Computed properties of LaBi2GaBr3 (P4/mmm)

This crystal was derived from La3GaBr3 (Pm-3m) by replacing 66.7% of the La by Bi in an ordered pattern.

How was it computed?
VASP relaxed the cell in r2SCAN, with PBE PAW potentials (Ga_d, Br, La, Bi_d), a 450 eV cutoff, Gaussian smearing of 0.1 eV. A copy was also relaxed with PBEsol (VASP) and the machine-learned potential PET-OMAD-S.

Computing times, on virtual CPUs of a shared server
Method | k-points | One run
r2SCAN (VASP) | 6×6×6 | not given
r2SCAN (GPAW) | 6×6×6 | 2.2 min on 8 CPUs
PBEsol (VASP) | 6×6×6 | not given
PET-OMAD-S | n/a | under 1 s on 1 CPU
One run is the wall time to compute the 7-atom cell from scratch, at fixed geometry with those k-points, plus any analysis of its bands, orbitals and charges, which differs between methods.

A machine-learned potential finds that this structure, once disturbed, distorts and gains at least 170 meV per atom. The density of states is a broadened average over interpolated bands, and can be 20% or more from the value at the Fermi level itself. The formation energy's elemental references include the Br2 molecule.

Where are the atoms?
The crystal is tetragonal (P4/mmm). Its primitive cell in JSON:
{"lattice_angstrom": [[5.9688, 0.0, 0.0], [0.0, 6.7296, 0.0], [0.0, 0.0, 5.9688]], "species": ["Ga", "Br", "Br", "Br", "Bi", "Bi", "La"], "fractional": [[0.5, 0.5, 0.5], [0.0, 0.0, 0.5], [0.5, 0.0, 0.0], [0.0, 0.5, 0.0], [0.0, 0.5, 0.5], [0.5, 0.5, 0.0], [0.5, 0.0, 0.5]]}

What is known of its stability?
At 0 K, PET-OMAD-S finds it unstable, with imaginary vibration at the zone centre (down to 26i cm⁻¹).

What does the calculation predict?
Method | Formation energy (eV/atom) | Volume per atom (Å³) | Density of states within 0.4 eV of E_F (states/eV per atom)
r2SCAN | −0.753 | 34.25 | 0.41
PBEsol | −0.677 | 32.79 | 0.46
PET-OMAD-S | −0.664 | 32.36 | n/a

It has no band gap in r2SCAN.